Relaxed structures: TiSe

Films of TiSe with (001) faces were cut to different thicknesses. Each has the bulk's composition, and bare surfaces. The in-plane lattice was held at the bulk's, and all atoms relaxed.

The (001) surface of TiSe (Pnma), 6.2 Å film, relaxed in PBEsol (GPAW):
8
Lattice="6.4043 0 0 0 3.4085 0 0 0 18.2156" pbc="T T F"
Se 1.601 2.556 6.551
Ti 0.206 0.852 7.895
Ti 2.997 0.852 7.895
Se 4.803 2.556 8.234
Se 1.601 0.852 9.981
Ti 3.408 2.556 10.321
Ti 6.199 2.556 10.321
Se 4.803 0.852 11.665

The (001) surface of TiSe (Pnma), 9.3 Å film, relaxed in PBEsol (GPAW):
12
Lattice="6.4043 0 0 0 3.4085 0 0 0 21.3028" pbc="T T F"
Se 1.635 2.556 6.532
Ti 0.161 0.852 7.793
Ti 3.126 0.852 7.763
Se 4.841 2.556 8.559
Se 1.66 0.852 9.727
Ti 0.048 2.556 10.63
Ti 3.25 2.556 10.672
Se 4.862 0.852 11.576
Se 1.639 2.556 12.743
Ti 3.364 0.852 13.51
Ti 6.329 0.852 13.54
Se 4.837 2.556 14.771

The (001) surface of TiSe (Pnma), 12.3 Å film, relaxed in PBEsol (GPAW):
16
Lattice="6.4043 0 0 0 3.4085 0 0 0 24.3899" pbc="T T F"
Se 1.602 2.556 6.572
Ti 0.115 0.852 7.82
Ti 3.087 0.852 7.821
Se 4.803 2.556 8.568
Se 1.6 0.852 9.757
Ti 3.237 2.556 10.628
Ti 6.369 2.556 10.63
Se 4.803 0.852 11.714
Se 1.602 2.556 12.676
Ti 0.035 0.852 13.76
Ti 3.167 0.852 13.762
Se 4.804 2.556 14.633
Se 1.601 0.852 15.822
Ti 3.317 2.556 16.569
Ti 6.289 2.556 16.57
Se 4.803 0.852 17.818
